Relaxed structures: GeTe

One point defect at a time was put into a sheet of GeTe: Ge vacancy; Te vacancy; Ge-on-Te antisite. The perfect cell has 36 atoms. Its lattice was held, and the atoms relaxed.

A sheet of GeTe, relaxed in r2SCAN:
36
Lattice="12.0726 0 0 -6.0363 10.4551 0 0 0 18.0091" pbc="T T F"
Te 0 2.323 6.587
Te 4.024 2.323 6.587
Te 8.048 2.323 6.587
Te -2.012 5.808 6.587
Te 2.012 5.808 6.587
Te 6.036 5.808 6.587
Te -4.024 9.293 6.587
Te 0 9.293 6.587
Te 4.024 9.293 6.587
Ge 0 0 8.062
Ge 4.024 0 8.062
Ge 8.048 0 8.062
Ge -2.012 3.485 8.062
Ge 2.012 3.485 8.062
Ge 6.036 3.485 8.062
Ge -4.024 6.97 8.062
Ge 0 6.97 8.062
Ge 4.024 6.97 8.062
Ge 2.012 1.162 9.947
Ge 6.036 1.162 9.947
Ge 10.06 1.162 9.947
Ge 0 4.647 9.947
Ge 4.024 4.647 9.947
Ge 8.048 4.647 9.947
Ge -2.012 8.132 9.947
Ge 2.012 8.132 9.947
Ge 6.036 8.132 9.947
Te 0 2.323 11.422
Te 4.024 2.323 11.422
Te 8.048 2.323 11.422
Te -2.012 5.808 11.422
Te 2.012 5.808 11.422
Te 6.036 5.808 11.422
Te -4.024 9.293 11.422
Te 0 9.293 11.422
Te 4.024 9.293 11.422

A sheet of GeTe, relaxed in PBEsol:
36
Lattice="11.9559 0 0 -5.9779 10.3541 0 0 0 18.0091" pbc="T T F"
Te 0 2.301 6.633
Te 3.985 2.301 6.633
Te 7.971 2.301 6.633
Te -1.993 5.752 6.633
Te 1.993 5.752 6.633
Te 5.978 5.752 6.633
Te -3.985 9.204 6.633
Te 0 9.204 6.633
Te 3.985 9.204 6.633
Ge 0 0 8.121
Ge 3.985 0 8.121
Ge 7.971 0 8.121
Ge -1.993 3.451 8.121
Ge 1.993 3.451 8.121
Ge 5.978 3.451 8.121
Ge -3.985 6.903 8.121
Ge 0 6.903 8.121
Ge 3.985 6.903 8.121
Ge 1.993 1.15 9.888
Ge 5.978 1.15 9.888
Ge 9.963 1.15 9.888
Ge 0 4.602 9.888
Ge 3.985 4.602 9.888
Ge 7.971 4.602 9.888
Ge -1.993 8.053 9.888
Ge 1.993 8.053 9.888
Ge 5.978 8.053 9.888
Te 0 2.301 11.376
Te 3.985 2.301 11.376
Te 7.971 2.301 11.376
Te -1.993 5.752 11.376
Te 1.993 5.752 11.376
Te 5.978 5.752 11.376
Te -3.985 9.204 11.376
Te 0 9.204 11.376
Te 3.985 9.204 11.376

A neutral Ge vacancy in a sheet of GeTe, 36-atom cell, relaxed in r2SCAN:
35
Lattice="12.0726 0 0 -6.0363 10.4551 0 0 0 18.0091" pbc="T T F"
Te 2.012 5.815 6.512
Te 0.006 9.29 6.512
Te 4.019 9.29 6.512
Te 0.014 2.315 6.618
Te 4.01 2.315 6.618
Te 8.048 2.33 6.573
Te -2.018 5.805 6.573
Te 6.042 5.805 6.573
Te -4.024 9.31 6.618
Ge -2.001 3.479 8.05
Ge 6.026 3.479 8.05
Ge -4.024 6.983 8.05
Ge 0.007 6.974 8.015
Ge 4.017 6.974 8.015
Ge 2.012 10.447 8.015
Ge 2.012 3.591 8.084
Ge -1.921 10.402 8.084
Ge 5.945 10.402 8.084
Ge 5.986 1.216 10
Ge 10.111 1.216 10
Ge -0.022 4.576 10
Ge 4.046 4.576 10
Ge 8.048 4.647 10.018
Ge -2.085 8.148 10
Ge 2.012 8.132 9.97
Ge 6.109 8.148 10
Te 0.057 2.291 11.343
Te 3.967 2.291 11.343
Te -4.024 9.359 11.343
Te 8.048 2.304 11.438
Te -1.996 5.818 11.438
Te 2.012 5.786 11.413
Te 6.02 5.818 11.438
Te -0.02 9.305 11.413
Te 4.044 9.305 11.413

A neutral Ge vacancy in a sheet of GeTe, 36-atom cell, relaxed in PBEsol:
35
Lattice="11.9559 0 0 -5.9779 10.3541 0 0 0 18.0091" pbc="T T F"
Te 7.971 2.304 6.612
Te -1.995 5.751 6.612
Te 1.993 5.762 6.562
Te 5.981 5.751 6.612
Te 0.009 9.199 6.562
Te 3.977 9.199 6.562
Te 0.023 2.288 6.677
Te 3.962 2.288 6.677
Te -3.985 9.23 6.677
Ge -1.99 3.45 8.103
Ge 5.975 3.45 8.103
Ge -3.985 6.906 8.103
Ge 0.006 6.906 8.08
Ge 3.98 6.906 8.08
Ge 1.993 10.348 8.08
Ge 1.993 3.551 8.157
Ge -1.906 10.304 8.157
Ge 5.891 10.304 8.157
Ge 5.949 1.192 9.942
Ge 9.993 1.192 9.942
Ge -0.022 4.555 9.942
Ge 4.007 4.555 9.942
Ge -2.044 8.058 9.942
Ge 1.993 8.053 9.918
Ge 6.029 8.058 9.942
Ge 7.971 4.602 9.967
Te 0.141 2.22 11.208
Te 3.845 2.22 11.208
Te -3.985 9.366 11.208
Te 7.971 2.287 11.417
Te 1.993 5.735 11.381
Te -1.981 5.759 11.417
Te 5.966 5.759 11.417
Te -0.015 9.212 11.381
Te 4 9.212 11.381

A neutral Te vacancy in a sheet of GeTe, 36-atom cell, relaxed in r2SCAN:
35
Lattice="12.0726 0 0 -6.0363 10.4551 0 0 0 18.0091" pbc="T T F"
Te 0 2.323 6.564
Te 4.033 2.312 6.569
Te 8.039 2.312 6.569
Te -2.007 5.822 6.569
Te 2.007 5.822 6.569
Te 6.036 5.808 6.578
Te -4.01 9.291 6.569
Te 4.01 9.291 6.569
Te 0 9.293 6.726
Ge 2.017 3.488 8.03
Ge 6.036 3.483 8.048
Ge 10.056 3.488 8.03
Ge -4.022 6.971 8.048
Ge 4.022 6.971 8.048
Ge 6.036 10.449 8.03
Ge 3.944 0.046 8.128
Ge 8.129 0.046 8.128
Ge 0 6.877 8.128
Ge 2.032 1.15 9.885
Ge 10.041 1.15 9.885
Ge 4.012 4.639 9.935
Ge 8.061 4.639 9.935
Ge 0 4.669 9.885
Ge 6.036 8.146 9.935
Ge 6.036 1.159 9.985
Ge -2.01 8.133 9.985
Ge 2.01 8.133 9.985
Te 3.97 2.317 11.407
Te 8.103 2.317 11.407
Te -1.979 5.765 11.407
Te 1.98 5.765 11.407
Te 6.036 5.808 11.41
Te -4.046 9.344 11.407
Te 4.046 9.344 11.407
Te 0 9.293 11.457

A neutral Te vacancy in a sheet of GeTe, 36-atom cell, relaxed in PBEsol:
35
Lattice="11.9559 0 0 -5.9779 10.3541 0 0 0 18.0091" pbc="T T F"
Te 0 2.301 6.603
Te 4.001 2.291 6.607
Te 7.955 2.291 6.607
Te -1.992 5.771 6.607
Te 1.992 5.771 6.607
Te 5.978 5.752 6.623
Te -3.969 9.195 6.607
Te 3.969 9.195 6.607
Te 0 9.204 6.769
Ge 5.978 3.449 8.105
Ge 2.003 3.457 8.076
Ge 9.953 3.457 8.076
Ge -3.983 6.904 8.105
Ge 3.983 6.904 8.105
Ge 5.978 10.342 8.076
Ge 3.909 0.044 8.179
Ge 8.047 0.044 8.179
Ge 0 6.815 8.179
Ge 5.978 1.15 9.919
Ge 1.959 1.17 9.852
Ge 9.997 1.17 9.852
Ge 0 4.563 9.852
Ge 3.972 4.594 9.882
Ge 7.984 4.594 9.882
Ge -1.992 8.054 9.919
Ge 1.992 8.054 9.919
Ge 5.978 8.068 9.882
Te 3.928 2.295 11.364
Te 8.028 2.295 11.364
Te -1.959 5.705 11.364
Te 1.959 5.705 11.364
Te 5.978 5.752 11.364
Te 0 9.204 11.399
Te -4.009 9.256 11.364
Te 4.009 9.256 11.364

A neutral Ge-on-Te antisite in a sheet of GeTe, 36-atom cell, relaxed in r2SCAN:
36
Lattice="12.0726 0 0 -6.0363 10.4551 0 0 0 18.0091" pbc="T T F"
Te 0 2.323 6.556
Te 4.021 2.321 6.551
Te 8.051 2.321 6.551
Te -2.008 5.807 6.551
Te 2.008 5.807 6.551
Te 6.036 5.808 6.561
Te -4.023 9.297 6.551
Te 0 9.293 6.649
Te 4.023 9.297 6.551
Ge 0 0.017 8.042
Ge -1.997 3.477 8.042
Ge 1.997 3.477 8.042
Ge 6.036 3.467 8.017
Ge -4.008 6.979 8.017
Ge 4.008 6.979 8.017
Ge 3.974 0.029 8.085
Ge 8.098 0.029 8.085
Ge 0 6.913 8.085
Ge 6.036 1.17 9.942
Ge 4.013 4.64 9.938
Ge 8.06 4.64 9.938
Ge -2.019 8.128 9.942
Ge 2.019 8.128 9.942
Ge 6.036 8.145 9.938
Ge 1.858 1.25 10.098
Ge 10.214 1.25 10.098
Ge 0 4.469 10.098
Ge 0 2.323 11.426
Te 4.022 2.323 11.416
Te 8.05 2.323 11.416
Te -2.011 5.807 11.416
Te 2.011 5.807 11.416
Te 6.036 5.808 11.402
Te -4.025 9.295 11.416
Te 0 9.293 11.406
Te 4.025 9.295 11.416

A neutral Ge-on-Te antisite in a sheet of GeTe, 36-atom cell, relaxed in PBEsol:
36
Lattice="11.9559 0 0 -5.9779 10.3541 0 0 0 18.0091" pbc="T T F"
Te 0 2.301 6.588
Te 3.984 2.293 6.591
Te 7.972 2.293 6.591
Te -1.985 5.755 6.591
Te 1.985 5.755 6.591
Te 5.978 5.752 6.607
Te -3.98 9.209 6.591
Te 3.98 9.209 6.591
Te 0 9.204 6.726
Ge 0 0.014 8.084
Ge -1.98 3.444 8.084
Ge 1.98 3.444 8.084
Ge 5.978 3.432 8.073
Ge -3.968 6.913 8.073
Ge 3.968 6.913 8.073
Ge 3.915 0.04 8.159
Ge 8.04 0.04 8.159
Ge 0 6.822 8.159
Ge 5.978 1.159 9.892
Ge 3.973 4.595 9.876
Ge 7.983 4.595 9.876
Ge -2 8.049 9.892
Ge 2 8.049 9.892
Ge 5.978 8.067 9.876
Ge 1.837 1.24 10.031
Ge 10.119 1.24 10.031
Ge 0 4.422 10.031
Ge 0 2.301 11.414
Te 3.98 2.304 11.371
Te 7.976 2.304 11.371
Te -1.993 5.746 11.371
Te 1.993 5.746 11.371
Te 5.978 5.752 11.351
Te -3.99 9.207 11.371
Te 0 9.204 11.367
Te 3.99 9.207 11.371
